Relaxed structures: SrMg6Ga2

In SrMg6Ga2, a fraction x of the Ga atoms was replaced by In. Every composition used one cell of 9 atoms with 2 of these sites, and the atoms and the lattice relaxed.

SrMg6Ga2 (P4/mmm), relaxed in PBEsol (our DFT code):
{"group": "P4/mmm", "cell": {"a": 4.526, "c": 10.182}, "sites": [["Ga", "2h", 0.5, 0.5, 0.1229], ["Mg", "1b", 0, 0, 0.5], ["Mg", "1d", 0.5, 0.5, 0.5], ["Mg", "4i", 0, 0.5, 0.2804], ["Sr", "1a", 0, 0, 0]]}

SrMg6Ga2 (P4/mmm), relaxed in PBEsol+D3(BJ) (GPAW):
{"group": "P4/mmm", "cell": {"a": 4.456, "c": 10.039}, "sites": [["Ga", "2h", 0.5, 0.5, 0.1239], ["Mg", "1b", 0, 0, 0.5], ["Mg", "1d", 0.5, 0.5, 0.5], ["Mg", "4i", 0, 0.5, 0.2829], ["Sr", "1a", 0, 0, 0]]}

SrMg6Ga2 (P4/mmm), relaxed in SCAN (VASP):
{"group": "P4/mmm", "cell": {"a": 4.549, "c": 10.173}, "sites": [["Ga", "2h", 0.5, 0.5, 0.1239], ["Mg", "1b", 0, 0, 0.5], ["Mg", "1d", 0.5, 0.5, 0.5], ["Mg", "4i", 0, 0.5, 0.2809], ["Sr", "1a", 0, 0, 0]]}

SrMg6Ga2 (P4/mmm), relaxed in HSE06 (our DFT code):
{"group": "P4/mmm", "cell": {"a": 4.571, "c": 10.265}, "sites": [["Ga", "2h", 0.5, 0.5, 0.124], ["Mg", "1b", 0, 0, 0.5], ["Mg", "1d", 0.5, 0.5, 0.5], ["Mg", "4i", 0, 0.5, 0.2805], ["Sr", "1a", 0, 0, 0]]}

SrMg6Ga2 (P4/mmm), relaxed in BLYP (SIESTA):
{"group": "P4/mmm", "cell": {"a": 4.62, "c": 10.387}, "sites": [["Ga", "2h", 0.5, 0.5, 0.1269], ["Mg", "1b", 0, 0, 0.5], ["Mg", "1d", 0.5, 0.5, 0.5], ["Mg", "4i", 0, 0.5, 0.2838], ["Sr", "1a", 0, 0, 0]]}

SrMg6InGa (P4mm), relaxed in PBEsol (our DFT code):
{"group": "P4mm", "cell": {"a": 4.58, "c": 10.407}, "sites": [["Ga", "1b", 0.5, 0.5, 0.8632], ["In", "1b", 0.5, 0.5, 0.1195], ["Mg", "1a", 0, 0, 0.5034], ["Mg", "1b", 0.5, 0.5, 0.5045], ["Mg", "2c", 0, 0.5, 0.2928], ["Mg", "2c", 0, 0.5, 0.7163], ["Sr", "1a", 0, 0, 0.9912]]}

SrMg6InGa (P4mm), relaxed in PBEsol+D3(BJ) (GPAW):
{"group": "P4mm", "cell": {"a": 4.504, "c": 10.242}, "sites": [["Ga", "1b", 0.5, 0.5, 0.8639], ["In", "1b", 0.5, 0.5, 0.1207], ["Mg", "1a", 0, 0, 0.5034], ["Mg", "1b", 0.5, 0.5, 0.5043], ["Mg", "2c", 0, 0.5, 0.2941], ["Mg", "2c", 0, 0.5, 0.7141], ["Sr", "1a", 0, 0, 0.9913]]}

SrMg6InGa (P4mm), relaxed in SCAN (VASP):
{"group": "P4mm", "cell": {"a": 4.593, "c": 10.398}, "sites": [["Ga", "1b", 0.5, 0.5, 0.8629], ["In", "1b", 0.5, 0.5, 0.1209], ["Mg", "1a", 0, 0, 0.5028], ["Mg", "1b", 0.5, 0.5, 0.5042], ["Mg", "2c", 0, 0.5, 0.2928], ["Mg", "2c", 0, 0.5, 0.716], ["Sr", "1a", 0, 0, 0.9917]]}

SrMg6InGa (P4mm), relaxed in HSE06 (our DFT code):
{"group": "P4mm", "cell": {"a": 4.631, "c": 10.466}, "sites": [["Ga", "1b", 0.5, 0.5, 0.8622], ["In", "1b", 0.5, 0.5, 0.1209], ["Mg", "1a", 0, 0, 0.5029], ["Mg", "1b", 0.5, 0.5, 0.5042], ["Mg", "2c", 0, 0.5, 0.2929], ["Mg", "2c", 0, 0.5, 0.7164], ["Sr", "1a", 0, 0, 0.9915]]}

SrMg6InGa (P4mm), relaxed in BLYP (SIESTA):
{"group": "P4mm", "cell": {"a": 4.676, "c": 10.65}, "sites": [["Ga", "1b", 0.5, 0.5, 0.8582], ["In", "1b", 0.5, 0.5, 0.123], ["Mg", "1a", 0, 0, 0.5034], ["Mg", "1b", 0.5, 0.5, 0.5047], ["Mg", "2c", 0, 0.5, 0.2984], ["Mg", "2c", 0, 0.5, 0.712], ["Sr", "1a", 0, 0, 0.9899]]}

SrMg6In2 (P4/mmm), relaxed in TM (VASP):
{"group": "P4/mmm", "cell": {"a": 4.62, "c": 10.568}, "sites": [["In", "2h", 0.5, 0.5, 0.1332], ["Mg", "1b", 0, 0, 0.5], ["Mg", "1d", 0.5, 0.5, 0.5], ["Mg", "4i", 0, 0.5, 0.298], ["Sr", "1a", 0, 0, 0]]}

SrMg6In2 (P4/mmm), relaxed in SCAN (VASP):
{"group": "P4/mmm", "cell": {"a": 4.643, "c": 10.642}, "sites": [["In", "2h", 0.5, 0.5, 0.1331], ["Mg", "1b", 0, 0, 0.5], ["Mg", "1d", 0.5, 0.5, 0.5], ["Mg", "4i", 0, 0.5, 0.2959], ["Sr", "1a", 0, 0, 0]]}

SrMg6In2 (P4/mmm), relaxed in HSE06 (our DFT code):
{"group": "P4/mmm", "cell": {"a": 4.697, "c": 10.647}, "sites": [["In", "2h", 0.5, 0.5, 0.1335], ["Mg", "1b", 0, 0, 0.5], ["Mg", "1d", 0.5, 0.5, 0.5], ["Mg", "4i", 0, 0.5, 0.2955], ["Sr", "1a", 0, 0, 0]]}

SrMg6In2 (P4/mmm), relaxed in BLYP (SIESTA):
{"group": "P4/mmm", "cell": {"a": 4.724, "c": 10.945}, "sites": [["In", "2h", 0.5, 0.5, 0.1356], ["Mg", "1b", 0, 0, 0.5], ["Mg", "1d", 0.5, 0.5, 0.5], ["Mg", "4i", 0, 0.5, 0.3008], ["Sr", "1a", 0, 0, 0]]}
